Computed properties of TiRh2Al5 (Cm)

TiRh2Al5 was built from TiNi2Al5 (Cm; itself made from Al by substitution) by replacing Ni by Rh.

Our DFT code relaxed the cell in r2SCAN, with our DFT code's soft PAW datasets, plane waves to 500 eV, Gaussian smearing of 0.1 eV. A copy was also relaxed with the hybrid HSE06 (our DFT code), the machine-learned potential SevenNet-l3i5 and the hybrid HSE12s (our DFT code).

Computing times, on virtual CPUs of a shared AMD EPYC server
Method | k-points | One run
r2SCAN (our DFT code) | 14×9×14 | 3 min on 2 CPUs
r2SCAN (VASP) | 14×9×14 | not given
TM (VASP) | 14×9×14 | not given
r2SCAN+rVV10 (our DFT code) | 14×9×14 | 1.8 min on 2 CPUs
HSE06 (our DFT code) | 11×7×11 | 71 s on 12 CPUs
HSE12s (our DFT code) | 11×7×11 | 2.4 min on 12 CPUs
SevenNet-l3i5 | n/a | under 1 s on 1 CPU
One run is the wall time to compute the 8-atom cell from scratch, at fixed geometry with those k-points, plus any analysis of its bands, orbitals and charges, which differs between methods.

HSE06 tends to make a metal's bands too wide and its moments too large, so a GGA is often nearer to measurement. HSE12s tends to make a metal's bands too wide and its moments too large, so a GGA is often nearer to measurement. HSE12s is a refit of the screened hybrid HSE06, with more exact exchange of half the range. The density of states is a broadened average over interpolated bands, and can be 20% or more from the value at the Fermi level itself.

data_TiRh2Al5
_symmetry_space_group_name_H-M 'Cm'
_symmetry_Int_Tables_number 8
_cell_length_a 18.346
_cell_length_b 2.949
_cell_length_c 4.388
_cell_angle_alpha 90
_cell_angle_beta 92.67
_cell_angle_gamma 90
loop_
_atom_site_label
_atom_site_fract_x
_atom_site_fract_y
_atom_site_fract_z
Al1 0.4989 0 0.3879
Al2 0.2363 0 0.3205
Al3 0.3922 0 0.8801
Al4 0.7584 0 0.8295
Al5 0.12 0 0.6588
Ti1 0.8637 0 0.3783
Rh1 0 0 0.8884
Rh2 0.6304 0 0.1565

Formation energy (eV/atom): r2SCAN gives −0.571, HSE06 gives −0.653, SevenNet-l3i5 gives −0.613
Volume per atom (Å³): r2SCAN gives 14.82, HSE06 gives 14.81, SevenNet-l3i5 gives 14.91, HSE12s gives 14.73
Bulk modulus (GPa): SevenNet-l3i5 gives 122
Density of states at E_F (states/eV per atom): r2SCAN gives 0.48, HSE06 gives 0.37, HSE12s gives 0.37

It has no band gap in r2SCAN. It has none in HSE06 or HSE12s either.

At 0 K, SevenNet-l3i5 finds no imaginary vibration in a supercell of 64 atoms.